Tetragonal CdMnOS from first principles

CdMnOS was modelled from CdCoOS (P4/nmm) by replacing Co by Mn.

We optimised the atoms and lattice with plane-wave r2SCAN in VASP, keeping the symmetry. For comparison we relaxed it with PBEsol (VASP) and the machine-learned potential CHGNet 0.3.0.

Computing times, on virtual CPUs of a shared AMD EPYC server
Method | k-points | One run
r2SCAN (VASP) | 10×10×5 | not given
PBEsol (VASP) | 10×10×5 | not given
CHGNet 0.3.0 | n/a | under 1 s on 1 CPU
PBEsol+DMFT (w2dynamics) | 10×10×4 | 6.9 min on 8 CPUs
One run is the wall time to compute the 8-atom cell from scratch, at fixed geometry with those k-points, plus any analysis of its bands, orbitals and charges, which differs between methods. DMFT's k-points and times are for primitive cells, which can have fewer atoms, and one run covers its bands and all the iterations of its loop.

A machine-learned potential finds that this structure, once disturbed, distorts and gains at least 7 meV per atom. The formation energy's elemental references include antiferromagnetic fcc Mn and the S8 molecule. Optical values are for the mean permittivity over polarisations, from direct transitions, broadened by 0.1 eV or more, and lack excitons, local fields and phonons. They have a k-mesh of their own (16×16×8), which can leave them a few per cent off. Free electrons have Gaussian fillings of 0.2 eV here, and an assumed damping of 0.1 eV. In tests on known metals, the reflectance of orange or red light was typically 5 points off, but up to 30 in coloured ones such as copper and gold. Where d or f shells are partly filled, semilocal DFT can put their empty levels several eV too low, or make an insulator a metal, and the spectrum is then far off. Bulk CdMnOS was computed with parallel spins. At its relaxed geometry under PBEsol, the lower of two antiparallel starts ends about 55 meV per magnetic atom lower, so the moment, gap and stability given are not the ground state's.

The crystal is tetragonal (P4/nmm). Its primitive cell in extended XYZ format, in Å:
8
Lattice="3.8901 0 0 0 3.8901 0 0 0 9.1786" pbc="T T T"
O 0 0 0
O 1.945 1.945 0
S 1.945 0 6.086
S 0 1.945 3.093
Mn 1.945 0 8.6
Mn 0 1.945 0.578
Cd 1.945 0 3.295
Cd 0 1.945 5.884

At 0 K, CHGNet 0.3.0 finds a vibration that is very soft or unstable.

Property | r2SCAN | PBEsol | CHGNet 0.3.0
Formation energy (eV/atom) | −1.223 | −0.864 | n/a
Spin moment per atom (μB) | 1.15 | 1.09 | n/a
Volume per atom (Å³) | 17.36 | 16.47 | 18.83
Reflectance at 589 nm (%) | 14.4 | 19.2 | n/a
Refractive index at 589 nm | 2.04 | 1.92 | n/a

It has no band gap in r2SCAN, and the states at the Fermi level are mainly Mn d, Cd s and O p. The hybrid HSE06 in the program VASP has no result, as it failed a test of convergence. Dynamical mean-field theory (PBEsol+DMFT in w2dynamics; U = 6.8 eV and J = 0.76 eV on Mn d; a static U of 8 eV on O p and 3 eV on S p) describes the paramagnet at 600 K. Such results depend on U and J, and a gap is typically 0.6 eV off. The paramagnet is an insulator, whose states are 53% Mn d just below the gap and 0% just above. It has a gap of about 0.3 eV and unscreened d moments of up to 4.7 μB.